Relaxed structures: La2Pt4GaAl3

In La2Pt4GaAl3, every Pt atom was replaced by Ni, Rh or Pd. Each began in the structure of La2Pt4GaAl3, and the atoms and the lattice relaxed within its symmetry.

La2Pt4GaAl3 (P-4m2), relaxed in AM05 (VASP):
{"group": "P-4m2", "cell": {"a": 4.299, "c": 10.299}, "sites": [["Al", "1d", 0, 0, 0.5], ["Al", "2g", 0, 0.5, 0.8744], ["Ga", "1c", 0.5, 0.5, 0.5], ["La", "2g", 0, 0.5, 0.2534], ["Pt", "1a", 0, 0, 0], ["Pt", "1b", 0.5, 0.5, 0], ["Pt", "2g", 0, 0.5, 0.634]]}

La2Pt4GaAl3 (P-4m2), relaxed in mBEEF (VASP):
{"group": "P-4m2", "cell": {"a": 4.299, "c": 10.307}, "sites": [["Al", "1d", 0, 0, 0.5], ["Al", "2g", 0, 0.5, 0.8761], ["Ga", "1c", 0.5, 0.5, 0.5], ["La", "2g", 0, 0.5, 0.2536], ["Pt", "1a", 0, 0, 0], ["Pt", "1b", 0.5, 0.5, 0], ["Pt", "2g", 0, 0.5, 0.6342]]}

La2Pt4GaAl3 (P-4m2), relaxed in HSE06 (our DFT code):
{"group": "P-4m2", "cell": {"a": 4.33, "c": 10.356}, "sites": [["Al", "1d", 0, 0, 0.5], ["Al", "2g", 0, 0.5, 0.8752], ["Ga", "1c", 0.5, 0.5, 0.5], ["La", "2g", 0, 0.5, 0.2545], ["Pt", "1a", 0, 0, 0], ["Pt", "1b", 0.5, 0.5, 0], ["Pt", "2g", 0, 0.5, 0.6339]]}

La2Ni4GaAl3 (P-4m2), unstable to distortion according to a learned potential, relaxed in AM05 (VASP):
{"group": "P-4m2", "cell": {"a": 4.244, "c": 9.498}, "sites": [["Al", "1d", 0, 0, 0.5], ["Al", "2g", 0, 0.5, 0.883], ["Ga", "1c", 0.5, 0.5, 0.5], ["La", "2g", 0, 0.5, 0.2425], ["Ni", "1a", 0, 0, 0], ["Ni", "1b", 0.5, 0.5, 0], ["Ni", "2g", 0, 0.5, 0.6292]]}

La2Ni4GaAl3 (P-4m2), unstable to distortion according to a learned potential, relaxed in r2SCAN (our DFT code):
{"group": "P-4m2", "cell": {"a": 4.267, "c": 9.637}, "sites": [["Al", "1d", 0, 0, 0.5], ["Al", "2g", 0, 0.5, 0.8848], ["Ga", "1c", 0.5, 0.5, 0.5], ["La", "2g", 0, 0.5, 0.2439], ["Ni", "1a", 0, 0, 0], ["Ni", "1b", 0.5, 0.5, 0], ["Ni", "2g", 0, 0.5, 0.6302]]}

La2Ni4GaAl3 (P-4m2), unstable to distortion according to a learned potential, relaxed in mBEEF (VASP):
{"group": "P-4m2", "cell": {"a": 4.25, "c": 9.551}, "sites": [["Al", "1d", 0, 0, 0.5], ["Al", "2g", 0, 0.5, 0.8855], ["Ga", "1c", 0.5, 0.5, 0.5], ["La", "2g", 0, 0.5, 0.2435], ["Ni", "1a", 0, 0, 0], ["Ni", "1b", 0.5, 0.5, 0], ["Ni", "2g", 0, 0.5, 0.6309]]}

La2Ni4GaAl3 (P-4m2), unstable to distortion according to a learned potential, relaxed in HSE06 (our DFT code):
{"group": "P-4m2", "cell": {"a": 4.3, "c": 9.477}, "sites": [["Al", "1d", 0, 0, 0.5], ["Al", "2g", 0, 0.5, 0.886], ["Ga", "1c", 0.5, 0.5, 0.5], ["La", "2g", 0, 0.5, 0.2434], ["Ni", "1a", 0, 0, 0], ["Ni", "1b", 0.5, 0.5, 0], ["Ni", "2g", 0, 0.5, 0.6292]]}

La2Rh4GaAl3 (P-4m2), relaxed in AM05 (VASP):
{"group": "P-4m2", "cell": {"a": 4.296, "c": 9.983}, "sites": [["Al", "1d", 0, 0, 0.5], ["Al", "2g", 0, 0.5, 0.8813], ["Ga", "1c", 0.5, 0.5, 0.5], ["La", "2g", 0, 0.5, 0.2407], ["Rh", "1a", 0, 0, 0], ["Rh", "1b", 0.5, 0.5, 0], ["Rh", "2g", 0, 0.5, 0.6305]]}

La2Rh4GaAl3 (P-4m2), relaxed in r2SCAN (our DFT code):
{"group": "P-4m2", "cell": {"a": 4.334, "c": 10.035}, "sites": [["Al", "1d", 0, 0, 0.5], ["Al", "2g", 0, 0.5, 0.8827], ["Ga", "1c", 0.5, 0.5, 0.5], ["La", "2g", 0, 0.5, 0.2411], ["Rh", "1a", 0, 0, 0], ["Rh", "1b", 0.5, 0.5, 0], ["Rh", "2g", 0, 0.5, 0.6297]]}

La2Rh4GaAl3 (P-4m2), relaxed in mBEEF (VASP):
{"group": "P-4m2", "cell": {"a": 4.304, "c": 10.006}, "sites": [["Al", "1d", 0, 0, 0.5], ["Al", "2g", 0, 0.5, 0.8826], ["Ga", "1c", 0.5, 0.5, 0.5], ["La", "2g", 0, 0.5, 0.2411], ["Rh", "1a", 0, 0, 0], ["Rh", "1b", 0.5, 0.5, 0], ["Rh", "2g", 0, 0.5, 0.6302]]}

La2Rh4GaAl3 (P-4m2), relaxed in HSE06 (our DFT code):
{"group": "P-4m2", "cell": {"a": 4.328, "c": 9.991}, "sites": [["Al", "1d", 0, 0, 0.5], ["Al", "2g", 0, 0.5, 0.8833], ["Ga", "1c", 0.5, 0.5, 0.5], ["La", "2g", 0, 0.5, 0.2404], ["Rh", "1a", 0, 0, 0], ["Rh", "1b", 0.5, 0.5, 0], ["Rh", "2g", 0, 0.5, 0.6298]]}

La2Pd4GaAl3 (P-4m2), relaxed in PBEsol (our DFT code):
{"group": "P-4m2", "cell": {"a": 4.409, "c": 9.888}, "sites": [["Al", "1d", 0, 0, 0.5], ["Al", "2g", 0, 0.5, 0.8791], ["Ga", "1c", 0.5, 0.5, 0.5], ["La", "2g", 0, 0.5, 0.2487], ["Pd", "1a", 0, 0, 0], ["Pd", "1b", 0.5, 0.5, 0], ["Pd", "2g", 0, 0.5, 0.6289]]}

La2Pd4GaAl3 (P-4m2), relaxed in AM05 (VASP):
{"group": "P-4m2", "cell": {"a": 4.412, "c": 9.869}, "sites": [["Al", "1d", 0, 0, 0.5], ["Al", "2g", 0, 0.5, 0.8792], ["Ga", "1c", 0.5, 0.5, 0.5], ["La", "2g", 0, 0.5, 0.2486], ["Pd", "1a", 0, 0, 0], ["Pd", "1b", 0.5, 0.5, 0], ["Pd", "2g", 0, 0.5, 0.6287]]}

La2Pd4GaAl3 (P-4m2), relaxed in mBEEF (VASP):
{"group": "P-4m2", "cell": {"a": 4.428, "c": 9.892}, "sites": [["Al", "1d", 0, 0, 0.5], ["Al", "2g", 0, 0.5, 0.882], ["Ga", "1c", 0.5, 0.5, 0.5], ["La", "2g", 0, 0.5, 0.2493], ["Pd", "1a", 0, 0, 0], ["Pd", "1b", 0.5, 0.5, 0], ["Pd", "2g", 0, 0.5, 0.6294]]}

La2Pd4GaAl3 (P-4m2), relaxed in HSE06 (our DFT code):
{"group": "P-4m2", "cell": {"a": 4.488, "c": 9.789}, "sites": [["Al", "1d", 0, 0, 0.5], ["Al", "2g", 0, 0.5, 0.8824], ["Ga", "1c", 0.5, 0.5, 0.5], ["La", "2g", 0, 0.5, 0.2483], ["Pd", "1a", 0, 0, 0], ["Pd", "1b", 0.5, 0.5, 0], ["Pd", "2g", 0, 0.5, 0.6288]]}

La2Ni4GaAl3 (P-4m2), held on the lattice of La2Pt4GaAl3, relaxed in PBEsol (our DFT code):
{"group": "P-4m2", "cell": {"a": 4.303, "c": 10.306}, "sites": [["Al", "1d", 0, 0, 0.5], ["Al", "2g", 0, 0.5, 0.8873], ["Ga", "1c", 0.5, 0.5, 0.5], ["La", "2g", 0, 0.5, 0.2451], ["Ni", "1a", 0, 0, 0], ["Ni", "1b", 0.5, 0.5, 0], ["Ni", "2g", 0, 0.5, 0.6315]]}

La2Ni4GaAl3 (P-4m2), held on the lattice of La2Pt4GaAl3, relaxed in AM05 (VASP):
{"group": "P-4m2", "cell": {"a": 4.298, "c": 10.302}, "sites": [["Al", "1d", 0, 0, 0.5], ["Al", "2g", 0, 0.5, 0.8873], ["Ga", "1c", 0.5, 0.5, 0.5], ["La", "2g", 0, 0.5, 0.2449], ["Ni", "1a", 0, 0, 0], ["Ni", "1b", 0.5, 0.5, 0], ["Ni", "2g", 0, 0.5, 0.6319]]}

La2Ni4GaAl3 (P-4m2), held on the lattice of La2Pt4GaAl3, relaxed in r2SCAN (our DFT code):
{"group": "P-4m2", "cell": {"a": 4.342, "c": 10.335}, "sites": [["Al", "1d", 0, 0, 0.5], ["Al", "2g", 0, 0.5, 0.89], ["Ga", "1c", 0.5, 0.5, 0.5], ["La", "2g", 0, 0.5, 0.246], ["Ni", "1a", 0, 0, 0], ["Ni", "1b", 0.5, 0.5, 0], ["Ni", "2g", 0, 0.5, 0.6296]]}

La2Ni4GaAl3 (P-4m2), held on the lattice of La2Pt4GaAl3, relaxed in mBEEF (VASP):
{"group": "P-4m2", "cell": {"a": 4.299, "c": 10.307}, "sites": [["Al", "1d", 0, 0, 0.5], ["Al", "2g", 0, 0.5, 0.8907], ["Ga", "1c", 0.5, 0.5, 0.5], ["La", "2g", 0, 0.5, 0.2463], ["Ni", "1a", 0, 0, 0], ["Ni", "1b", 0.5, 0.5, 0], ["Ni", "2g", 0, 0.5, 0.6316]]}

La2Ni4GaAl3 (P-4m2), held on the lattice of La2Pt4GaAl3, relaxed in HSE06 (our DFT code):
{"group": "P-4m2", "cell": {"a": 4.332, "c": 10.349}, "sites": [["Al", "1d", 0, 0, 0.5], ["Al", "2g", 0, 0.5, 0.8948], ["Ga", "1c", 0.5, 0.5, 0.5], ["La", "2g", 0, 0.5, 0.2479], ["Ni", "1a", 0, 0, 0], ["Ni", "1b", 0.5, 0.5, 0], ["Ni", "2g", 0, 0.5, 0.6296]]}
